Computed properties of BaSnSSe (Pmm2)

This crystal was modelled from SrSnSSe (Pmm2) by replacing Sr by Ba.

Structure relaxed by HSE06 in the program VASP. Also run on that structure: MS2 (GPAW). Relaxed separately: r2SCAN (VASP) and the machine-learned potential PET-MAD-S 1.6.

Computing times, on virtual CPUs of a shared Intel Xeon server
Method | k-points | One run
HSE06 (VASP) | 5×4×5 | not given
r2SCAN (VASP) | 7×5×7 | not given
MS2 (GPAW) | 7×5×7 | 2.6 min on 2 CPUs
LMBJ (VASP) | 7×5×7 | not given
B3LYP (VASP) | 4×3×4 | not given
PET-MAD-S 1.6 | n/a | under 1 s on 1 CPU
One run is the wall time to compute the 4-atom cell from scratch, at fixed geometry with those k-points, plus any analysis of its bands, orbitals and charges, which differs between methods. Semilocal runs correct the energies, forces and stresses of HSE06 (VASP) for a coarse k-mesh, and a single run's time leaves them out.

A machine-learned potential finds that this structure, once disturbed, distorts and gains at least 10 meV per atom. The formation energy's elemental references include the S8 molecule.

Property | Method and value
Band gap (eV) | HSE06 gives 0.76, r2SCAN gives 0.52, MS2 gives 0.47
Formation energy (eV/atom) | HSE06 gives −1.315, r2SCAN gives −1.391, PET-MAD-S 1.6 gives −1.422
Volume per atom (Å³) | HSE06 gives 31.86, r2SCAN gives 31.95, PET-MAD-S 1.6 gives 31.98
Harmonic-mean electron mass (m_e) | r2SCAN gives 0.485
Harmonic-mean hole mass (m_e) | r2SCAN gives 0.19
Highest TO phonon at Γ (cm⁻¹) | PET-MAD-S 1.6 gives 214

In HSE06 the gap is nearly direct. The hybrid B3LYP in the program VASP disagrees on the band gap, giving 1.32 eV.

At 0 K, PBEsol in the program Quantum ESPRESSO finds it unstable, with imaginary vibration at the zone centre (down to 65i cm⁻¹).

The crystal is orthorhombic (Pmm2). Its primitive cell in extended XYZ format, in Å:
4
Lattice="4.3336 0 0 0 6.1243 0 0 0 4.8021" pbc="T T T"
S 0 3.062 0.56
Se 2.167 0 2.264
Ba 0 0 4.699
Sn 2.167 3.062 2.162

Ba has 2 S at 3.13 and 4 Se at 3.21 to 3.26 Å; Sn has 2 S at 2.69 and 2 Se at 3.06 Å.